Relaxed structures: WVO4

A uniaxial stress strained WVO4 along [100]. Positive strain is tensile. Indices refer to the conventional cell of the ordered crystal (Pmma). The atoms and the rest of the lattice relaxed, so that the only stress is the imposed one.

WVO4 (Pmma), -1% uniaxial strain along [100], spin-polarized, relaxed in PBE (VASP):
{"group": "Pmma", "cell": {"a": 5.75, "b": 3.939, "c": 9.23}, "sites": [["O", "2a", 0, 0, 0], ["O", "2d", 0, 0.5, 0.5], ["O", "2e", 0.25, 0, 0.3369], ["O", "2f", 0.25, 0.5, 0.1594], ["V", "2e", 0.25, 0, 0.1116], ["W", "2f", 0.25, 0.5, 0.3685]]}

WVO4 (Pmma), -0.5% uniaxial strain along [100], spin-polarized, relaxed in PBE (VASP):
{"group": "Pmma", "cell": {"a": 5.779, "b": 3.941, "c": 9.191}, "sites": [["O", "2a", 0, 0, 0], ["O", "2d", 0, 0.5, 0.5], ["O", "2e", 0.25, 0, 0.3372], ["O", "2f", 0.25, 0.5, 0.159], ["V", "2e", 0.25, 0, 0.1112], ["W", "2f", 0.25, 0.5, 0.3688]]}

WVO4 (Pmma), +0.5% uniaxial strain along [100], spin-polarized, relaxed in PBE (VASP):
{"group": "Pmma", "cell": {"a": 5.837, "b": 3.946, "c": 9.11}, "sites": [["O", "2a", 0, 0, 0], ["O", "2d", 0, 0.5, 0.5], ["O", "2e", 0.25, 0, 0.3377], ["O", "2f", 0.25, 0.5, 0.1581], ["V", "2e", 0.25, 0, 0.1104], ["W", "2f", 0.25, 0.5, 0.3694]]}

WVO4 (Pmma), +1% uniaxial strain along [100], spin-polarized, relaxed in PBE (VASP):
{"group": "Pmma", "cell": {"a": 5.866, "b": 3.947, "c": 9.073}, "sites": [["O", "2a", 0, 0, 0], ["O", "2d", 0, 0.5, 0.5], ["O", "2e", 0.25, 0, 0.3382], ["O", "2f", 0.25, 0.5, 0.1578], ["V", "2e", 0.25, 0, 0.11], ["W", "2f", 0.25, 0.5, 0.3698]]}

WVO4 (Pmma), +1% uniaxial strain along [100], other dimensions held, spin-polarized, relaxed in PBE (VASP):
{"group": "Pmma", "cell": {"a": 5.866, "b": 3.942, "c": 9.157}, "sites": [["O", "2a", 0, 0, 0], ["O", "2d", 0, 0.5, 0.5], ["O", "2e", 0.25, 0, 0.338], ["O", "2f", 0.25, 0.5, 0.1598], ["V", "2e", 0.25, 0, 0.1097], ["W", "2f", 0.25, 0.5, 0.3704]]}
